Relaxed structures: Hf2RhCu3

Hydrostatic pressure was applied to Hf2RhCu3. The atoms and the lattice relaxed at each pressure.

Hf2RhCu3 (P4mm), relaxed in PBEsol (our DFT code):
{"group": "P4mm", "cell": {"a": 3.303, "c": 8.222}, "sites": [["Cu", "1a", 0, 0, 0.6716], ["Cu", "1b", 0.5, 0.5, 0.1556], ["Cu", "1b", 0.5, 0.5, 0.8208], ["Hf", "1a", 0, 0, 0.9927], ["Hf", "1b", 0.5, 0.5, 0.4911], ["Rh", "1a", 0, 0, 0.3261]]}

Hf2RhCu3 (P4mm), relaxed in vdW-DF3-opt1 (Quantum ESPRESSO):
{"group": "P4mm", "cell": {"a": 3.307, "c": 8.196}, "sites": [["Cu", "1a", 0, 0, 0.6714], ["Cu", "1b", 0.5, 0.5, 0.1545], ["Cu", "1b", 0.5, 0.5, 0.8214], ["Hf", "1a", 0, 0, 0.9925], ["Hf", "1b", 0.5, 0.5, 0.4912], ["Rh", "1a", 0, 0, 0.3269]]}

Hf2RhCu3 (P4mm), relaxed in HSE06 (our DFT code):
{"group": "P4mm", "cell": {"a": 3.341, "c": 8.31}, "sites": [["Cu", "1a", 0, 0, 0.6714], ["Cu", "1b", 0.5, 0.5, 0.156], ["Cu", "1b", 0.5, 0.5, 0.8211], ["Hf", "1a", 0, 0, 0.9942], ["Hf", "1b", 0.5, 0.5, 0.4877], ["Rh", "1a", 0, 0, 0.3275]]}

Hf2RhCu3 (P4mm), at 4 GPa, relaxed in r2SCAN (our DFT code):
{"group": "P4mm", "cell": {"a": 3.292, "c": 8.219}, "sites": [["Cu", "1a", 0, 0, 0.6723], ["Cu", "1b", 0.5, 0.5, 0.1552], ["Cu", "1b", 0.5, 0.5, 0.8207], ["Hf", "1a", 0, 0, 0.9924], ["Hf", "1b", 0.5, 0.5, 0.4919], ["Rh", "1a", 0, 0, 0.3255]]}

Hf2RhCu3 (P4mm), at 4 GPa, relaxed in PBEsol (our DFT code):
{"group": "P4mm", "cell": {"a": 3.273, "c": 8.179}, "sites": [["Cu", "1a", 0, 0, 0.672], ["Cu", "1b", 0.5, 0.5, 0.1559], ["Cu", "1b", 0.5, 0.5, 0.8202], ["Hf", "1a", 0, 0, 0.9923], ["Hf", "1b", 0.5, 0.5, 0.492], ["Rh", "1a", 0, 0, 0.3255]]}

Hf2RhCu3 (P4mm), at 4 GPa, relaxed in vdW-DF3-opt1 (Quantum ESPRESSO):
{"group": "P4mm", "cell": {"a": 3.277, "c": 8.154}, "sites": [["Cu", "1a", 0, 0, 0.6718], ["Cu", "1b", 0.5, 0.5, 0.1549], ["Cu", "1b", 0.5, 0.5, 0.8207], ["Hf", "1a", 0, 0, 0.9922], ["Hf", "1b", 0.5, 0.5, 0.4921], ["Rh", "1a", 0, 0, 0.3262]]}

Hf2RhCu3 (P4mm), at 8 GPa, relaxed in r2SCAN (our DFT code):
{"group": "P4mm", "cell": {"a": 3.264, "c": 8.177}, "sites": [["Cu", "1a", 0, 0, 0.6726], ["Cu", "1b", 0.5, 0.5, 0.1555], ["Cu", "1b", 0.5, 0.5, 0.8201], ["Hf", "1a", 0, 0, 0.992], ["Hf", "1b", 0.5, 0.5, 0.4927], ["Rh", "1a", 0, 0, 0.325]]}

Hf2RhCu3 (P4mm), at 8 GPa, relaxed in PBEsol (our DFT code):
{"group": "P4mm", "cell": {"a": 3.246, "c": 8.142}, "sites": [["Cu", "1a", 0, 0, 0.6724], ["Cu", "1b", 0.5, 0.5, 0.1562], ["Cu", "1b", 0.5, 0.5, 0.8196], ["Hf", "1a", 0, 0, 0.992], ["Hf", "1b", 0.5, 0.5, 0.4928], ["Rh", "1a", 0, 0, 0.325]]}

Hf2RhCu3 (P4mm), at 8 GPa, relaxed in vdW-DF3-opt1 (Quantum ESPRESSO):
{"group": "P4mm", "cell": {"a": 3.25, "c": 8.116}, "sites": [["Cu", "1a", 0, 0, 0.6722], ["Cu", "1b", 0.5, 0.5, 0.1552], ["Cu", "1b", 0.5, 0.5, 0.8201], ["Hf", "1a", 0, 0, 0.9918], ["Hf", "1b", 0.5, 0.5, 0.4929], ["Rh", "1a", 0, 0, 0.3257]]}

Hf2RhCu3 (P4mm), at 16 GPa, relaxed in r2SCAN (our DFT code):
{"group": "P4mm", "cell": {"a": 3.217, "c": 8.106}, "sites": [["Cu", "1a", 0, 0, 0.6732], ["Cu", "1b", 0.5, 0.5, 0.156], ["Cu", "1b", 0.5, 0.5, 0.8192], ["Hf", "1a", 0, 0, 0.9914], ["Hf", "1b", 0.5, 0.5, 0.4939], ["Rh", "1a", 0, 0, 0.3242]]}

Hf2RhCu3 (P4mm), at 16 GPa, relaxed in PBEsol (our DFT code):
{"group": "P4mm", "cell": {"a": 3.199, "c": 8.075}, "sites": [["Cu", "1a", 0, 0, 0.673], ["Cu", "1b", 0.5, 0.5, 0.1567], ["Cu", "1b", 0.5, 0.5, 0.8186], ["Hf", "1a", 0, 0, 0.9914], ["Hf", "1b", 0.5, 0.5, 0.494], ["Rh", "1a", 0, 0, 0.3242]]}

Hf2RhCu3 (P4mm), at 16 GPa, relaxed in vdW-DF3-opt1 (Quantum ESPRESSO):
{"group": "P4mm", "cell": {"a": 3.204, "c": 8.05}, "sites": [["Cu", "1a", 0, 0, 0.6728], ["Cu", "1b", 0.5, 0.5, 0.1557], ["Cu", "1b", 0.5, 0.5, 0.8191], ["Hf", "1a", 0, 0, 0.9913], ["Hf", "1b", 0.5, 0.5, 0.4941], ["Rh", "1a", 0, 0, 0.3249]]}

Hf2RhCu3 (P4mm), at 16 GPa, relaxed in HSE06 (our DFT code):
{"group": "P4mm", "cell": {"a": 3.227, "c": 8.142}, "sites": [["Cu", "1a", 0, 0, 0.673], ["Cu", "1b", 0.5, 0.5, 0.1575], ["Cu", "1b", 0.5, 0.5, 0.8182], ["Hf", "1a", 0, 0, 0.992], ["Hf", "1b", 0.5, 0.5, 0.4916], ["Rh", "1a", 0, 0, 0.3255]]}
